Crystal record: MgVS3 (Cmcm)

This crystal was modelled from MgVO3 (Cmc21) by replacing O by S.

How was it computed?
Structure relaxed by HSE06 in our DFT code. Also run on that structure: G0W0@HSE06 (VASP) and PBEsol+U (VASP; U = 3.25 eV on V d). Relaxed separately: r2SCAN (our DFT code).

Computing times, on virtual CPUs of a shared AMD EPYC server
Method | k-points | One run
HSE06 (our DFT code) | 3×3×3 | 94 s on 2 CPUs
r2SCAN (our DFT code) | 5×5×5 | 2.2 min on 1 CPU
PBEsol+U (VASP) | 5×5×5 | not given
r2SCAN+rVV10 (our DFT code) | 5×5×5 | 63 s on 1 CPU
HISS (our DFT code) | 3×3×3 | 1.7 min on 2 CPUs
G0W0@HSE06 (VASP) | 2×2×2 | not given
evGW0@r2SCAN (VASP) | 2×2×2 | not given
PBEsol+DMFT (w2dynamics) | 6×6×6 | not given
One run is the wall time to compute the 10-atom cell from scratch, at fixed geometry with those k-points, plus any analysis of its bands, orbitals and charges, which differs between methods. Semilocal runs correct the energies, forces and stresses of HSE06 (our DFT code) and HISS (our DFT code) for a coarse k-mesh, and a single run's time leaves them out. DMFT's k-points and times are for primitive cells, which can have fewer atoms, and one run covers its bands and all the iterations of its loop.

A machine-learned potential finds that this structure, once disturbed, distorts and gains at least 41 meV per atom. The G0W0@HSE06 gap is rough, as its basis and k-mesh aren't fully converged. The formation energy's elemental references include the S8 molecule. The HSE06 k-mesh is coarse, which can put its gap about 0.05 eV off. Bulk MgVS3 was computed with parallel spins. At its relaxed geometry under PBEsol, the lower of two antiparallel starts ends within 15 meV per magnetic atom, so the true order is left open.

What does the calculation predict?
Property | HSE06 | G0W0@HSE06 | r2SCAN | PBEsol+U
Band gap (eV) | 2.24 | 2.58 | 1.07 | 1.28
Formation energy (eV/atom) | −1.134 | n/a | −1.130 | n/a
Spin moment per atom (μB) | 0.20 | n/a | 0.20 | 0.20
Volume per atom (Å³) | 26.49 | n/a | 26.56 | n/a
Harmonic-mean hole mass (m_e) | n/a | n/a | 5.32 | n/a

The self-consistent evGW0@r2SCAN in the program VASP gives a band gap of 1.76 eV. The hybrid HISS in our DFT code disagrees on the harmonic-mean hole mass, giving 0.94 m_e. Dynamical mean-field theory (PBEsol+DMFT in w2dynamics; U = 5.8 eV and J = 0.64 eV on V d; a static U of 3 eV on S p) describes the paramagnet at 600 K. Such results depend on U and J, and a gap is typically 0.6 eV off. The paramagnet is an insulator, whose states are 87% V d just below the gap and 66% just above. It has a gap of about 0.3 eV and unscreened d moments of up to 1.1 μB.

What is known of its stability?
At 0 K, HSE06 finds a vibration that is very soft or unstable.

Where are the atoms?
Orthorhombic, Cmcm (No. 63), with a = 6.537 Å, b = 12.530 Å, c = 6.469 Å
S 4c (0, 0.2710, 1/4), 8e (0.264, 0, 0)
Mg 4c (0, 0.0739, 1/4)
V 4c (0, 0.4351, 1/4)

Mg has 5 S at 2.47 to 2.54 Å; V has 5 S at 2.06 to 2.38 Å.